Relaxed structures: InAl3N2As2

In InAl3N2As2 at 3 GPa, every Al atom was replaced by B or Ga. Each began in the structure of InAl3N2As2, and the atoms and the lattice relaxed at 3 GPa within its symmetry.

InAl3N2As2 (Cm), at 3 GPa, relaxed in OFR2 (VASP):
{"group": "Cm", "cell": {"a": 12.585, "b": 3.699, "c": 6.213, "beta": 114.48}, "sites": [["Al", "2a", 0.0237, 0.5, 0.9061], ["Al", "2a", 0.2511, 0.5, 0.3662], ["Al", "2a", 0.2519, 0, 0.945], ["As", "2a", 0.1914, 0, 0.5141], ["As", "2a", 0.4492, 0.5, 0.6576], ["In", "2a", 0.4753, 0.5, 0.271], ["N", "2a", 0.1986, 0.5, 0.0325], ["N", "2a", 0.4188, 0, 0.0674]]}

InB3N2As2 (Cm), at 3 GPa, relaxed in r2SCAN (VASP):
{"group": "Cm", "cell": {"a": 9.5, "b": 3.073, "c": 7.386, "beta": 106.29}, "sites": [["As", "2a", 0.0413, 0, 0.7429], ["As", "2a", 0.254, 0, 0.4547], ["B", "2a", 0.0047, 0.5, 0.94], ["B", "2a", 0.209, 0.5, 0.2736], ["B", "2a", 0.2301, 0, 0.9775], ["In", "2a", 0.4634, 0.5, 0.2757], ["N", "2a", 0.1673, 0.5, 0.0642], ["N", "2a", 0.3901, 0, 0.0315]]}

InB3N2As2 (Cm), at 3 GPa, relaxed in PBEsol (VASP):
{"group": "Cm", "cell": {"a": 9.46, "b": 3.03, "c": 7.182, "beta": 105.31}, "sites": [["As", "2a", 0.0431, 0, 0.7312], ["As", "2a", 0.2616, 0, 0.4665], ["B", "2a", 0.0039, 0.5, 0.935], ["B", "2a", 0.2042, 0.5, 0.2776], ["B", "2a", 0.2287, 0, 0.9787], ["In", "2a", 0.4651, 0.5, 0.2826], ["N", "2a", 0.1654, 0.5, 0.0616], ["N", "2a", 0.388, 0, 0.0269]]}

InB3N2As2 (Cm), at 3 GPa, relaxed in OFR2 (VASP):
{"group": "Cm", "cell": {"a": 9.518, "b": 3.063, "c": 7.289, "beta": 106.3}, "sites": [["As", "2a", 0.0398, 0, 0.7366], ["As", "2a", 0.2566, 0, 0.461], ["B", "2a", 0.0036, 0.5, 0.9364], ["B", "2a", 0.2091, 0.5, 0.2765], ["B", "2a", 0.229, 0, 0.9765], ["In", "2a", 0.4645, 0.5, 0.2788], ["N", "2a", 0.1672, 0.5, 0.0624], ["N", "2a", 0.3902, 0, 0.0318]]}

InGa3N2As2 (Cm), at 3 GPa, relaxed in r2SCAN (VASP):
{"group": "Cm", "cell": {"a": 13.048, "b": 3.724, "c": 6.28, "beta": 115.75}, "sites": [["As", "2a", 0.187, 0, 0.5106], ["As", "2a", 0.4499, 0.5, 0.6512], ["Ga", "2a", 0.0228, 0.5, 0.8974], ["Ga", "2a", 0.2519, 0.5, 0.381], ["Ga", "2a", 0.253, 0, 0.9391], ["In", "2a", 0.4742, 0.5, 0.2689], ["N", "2a", 0.1996, 0.5, 0.036], ["N", "2a", 0.4216, 0, 0.0758]]}

InGa3N2As2 (Cm), at 3 GPa, relaxed in PBEsol (VASP):
{"group": "Cm", "cell": {"a": 12.887, "b": 3.718, "c": 6.271, "beta": 114.99}, "sites": [["As", "2a", 0.1875, 0, 0.5124], ["As", "2a", 0.4496, 0.5, 0.6529], ["Ga", "2a", 0.0234, 0.5, 0.8987], ["Ga", "2a", 0.2512, 0.5, 0.3765], ["Ga", "2a", 0.2528, 0, 0.94], ["In", "2a", 0.474, 0.5, 0.2685], ["N", "2a", 0.1995, 0.5, 0.0344], ["N", "2a", 0.4219, 0, 0.0767]]}

InGa3N2As2 (Cm), at 3 GPa, relaxed in OFR2 (VASP):
{"group": "Cm", "cell": {"a": 12.966, "b": 3.712, "c": 6.263, "beta": 115.45}, "sites": [["As", "2a", 0.1873, 0, 0.5118], ["As", "2a", 0.4495, 0.5, 0.6517], ["Ga", "2a", 0.0228, 0.5, 0.8976], ["Ga", "2a", 0.2515, 0.5, 0.3791], ["Ga", "2a", 0.2531, 0, 0.9396], ["In", "2a", 0.4745, 0.5, 0.2697], ["N", "2a", 0.1994, 0.5, 0.0345], ["N", "2a", 0.4219, 0, 0.076]]}
